Computed properties of RuAgCu2 (P3m1)

The starting structure is that of Cu (P6_3/mmc), with 1/4 of the Cu replaced by Ag and 1/4 of the Cu replaced by Ru in one ordered arrangement.

Method
The DFT code relaxed the cell in PBEsol, with the DFT code's soft PAW datasets, plane waves to 420 eV, Gaussian smearing of 0.1 eV. A copy was also relaxed with the machine-learned potential PET-MAD-S 1.6.

Computing times, on virtual CPUs of a shared Intel Xeon (Granite Rapids) server
Method | k-points | One run
PBEsol | 17×17×5 | 68 s on 1 CPU
r2SCAN | 17×17×5 | 86 s on 1 CPU
PET-MAD-S 1.6 | n/a | 1.1 s on 1 CPU
One run is the wall time to compute the 4-atom cell from scratch, at fixed geometry with those k-points, plus any analysis of its bands, orbitals and charges, which differs between methods.

The plasma energy is the unscreened one, from the bands' slopes on the Fermi surface, which was sampled on a fine grid of its own, and not on the k-mesh. It is not the plasmon's energy, which is shifted by transitions between bands. Among metals that have been measured, Drude fits to optical data mostly come within 10% of such values for simple and noble metals. They are up to about 40% lower for transition metals and their compounds, and lower still for strongly correlated ones. The mean over directions is a root mean square. The product ρλ of resistivity and mean free path follows from the Fermi surface alone, which was sampled on a fine grid of its own, and not on the k-mesh. It assumes one mean free path λ for all electrons, and gives neither ρ nor λ by itself. The smaller it is, the less resistivity a thin film's or wire's surfaces add. As a guide to real films it is rough: among metals that have been measured, fits to resistivity against thickness match it for some, and are larger for most, at times tenfold. The mean over directions is a harmonic one, and can be far from the value in any one direction: here the values in the basal plane and along c differ by a factor of up to 2.2.

Structure
The crystal is trigonal (P3m1). Its primitive cell in fractional coordinates:
a, b, c = 2.652, 2.652, 8.761 Å; α, β, γ = 90°, 90°, 120°
Cu 0.3333 0.6667 0.6405
Cu 0.6667 0.3333 0.8678
Ru 0.3333 0.6667 0.1075
Ag 0.6667 0.3333 0.3842

Properties
Property | Method and value
Formation energy (eV/atom) | PBEsol gives 0.289, PET-MAD-S 1.6 gives 0.272
Volume per atom (Å³) | PBEsol gives 13.34, PET-MAD-S 1.6 gives 13.62
Drude plasma energy (mean over directions), in eV | PBEsol gives 6.26
Resistivity times mean free path, ρλ (mean over directions), in 10⁻¹⁶ Ω m² | PBEsol gives 7.01

It has no band gap in PBEsol, and the states at the Fermi level are mainly Ru d.

Stability
At 0 K, PBEsol finds an imaginary vibration in a supercell of 128 atoms, which may only come from too few k-points, though r2SCAN in a DFT program finds no imaginary vibration at the zone centre. In PBEsol it is unstable against its elements.